Orthorhombic LiMg2InSe4 from first principles

This crystal was derived from NaMg2InSe4 (I-42m) by rearranging the Mg and In atoms into a pattern of space group Ama2, then replacing Na by Li.

Structure relaxed by r2SCAN in the program VASP. Also run on that structure: the hybrid HSE06 (VASP). Relaxed separately: PBEsol (VASP).

Computing times, on virtual CPUs of a shared Intel Xeon server
Method | k-points | One run
r2SCAN (VASP) | 4×4×3 | 5.5 min on 2 CPUs
PBEsol (VASP) | 4×4×3 | 2.9 min on 2 CPUs
mBEEF (VASP) | 4×4×3 | 4.3 min on 4 CPUs
B3PW91 (VASP) | 2×2×2 | 1.8 min on 12 CPUs
HSE06 (VASP) | 2×2×2 | 2 min on 12 CPUs
One run is the wall time to compute the 16-atom cell from scratch, at fixed geometry with those k-points, plus any analysis of its bands, orbitals and charges, which differs between methods.

Optical values are for the mean permittivity over polarisations, from direct transitions, broadened by 0.1 eV or more, and lack excitons, local fields and phonons. They have a k-mesh of their own (6×6×4), which can leave them a few per cent off. For HSE06 they come from the transitions of r2SCAN, all moved by the difference between the direct gaps, which can jump by a few tenths of an eV where that gap changes its k-point or its bands. The onset of absorption is not the band gap. In tests on known crystals, it was typically 23% too low in PBEsol and 8% too low in r2SCAN, but 9% too high with the hybrid HSE06. In tests on transparent crystals, the index at 589 nm was typically 11% too high in PBEsol and 6% too high in r2SCAN, and 3 or 4% off with the hybrid HSE06.

Band gap (eV): r2SCAN gives 1.74, HSE06 gives 2.24, PBEsol gives 1.20
Formation energy (eV/atom): r2SCAN gives −1.249, PBEsol gives −1.012
Volume per atom (Å³): r2SCAN gives 26.19, PBEsol gives 25.96
Onset of strong absorption (10 per μm), in eV: r2SCAN gives 3.14, HSE06 gives 3.54, PBEsol gives 2.64
Reflectance at 589 nm (%): r2SCAN gives 17.8, HSE06 gives 16.2, PBEsol gives 21.8
Refractive index at 589 nm: r2SCAN gives 2.46, HSE06 gives 2.34, PBEsol gives 2.74

In r2SCAN the gap is direct in this ordered cell; the valence edge is mainly Se p; the conduction edge is mainly In s, Se s and Se p.

The crystal is orthorhombic (Ama2). Its primitive cell in POSCAR format:
LiMg2InSe4
1.0
-2.9632 2.9632 5.9652
2.9632 -2.9632 5.9652
5.9262 5.9262 0
Li Mg In Se
2 4 2 8
Direct
0.0083 0.9893 0
0.4893 0.5083 0.5
0.0077 0.5077 0.25
0.0077 0.5077 0.75
0.4887 0.5114 0
0.0114 0.9887 0.5
0.4932 0.9932 0.75
0.4932 0.9932 0.25
0.1238 0.6285 0
0.6276 0.1298 0.5
0.1167 0.1288 0.248
0.6288 0.6167 0.748
0.6298 0.1276 0
0.1285 0.6238 0.5
0.6288 0.6167 0.252
0.1167 0.1288 0.752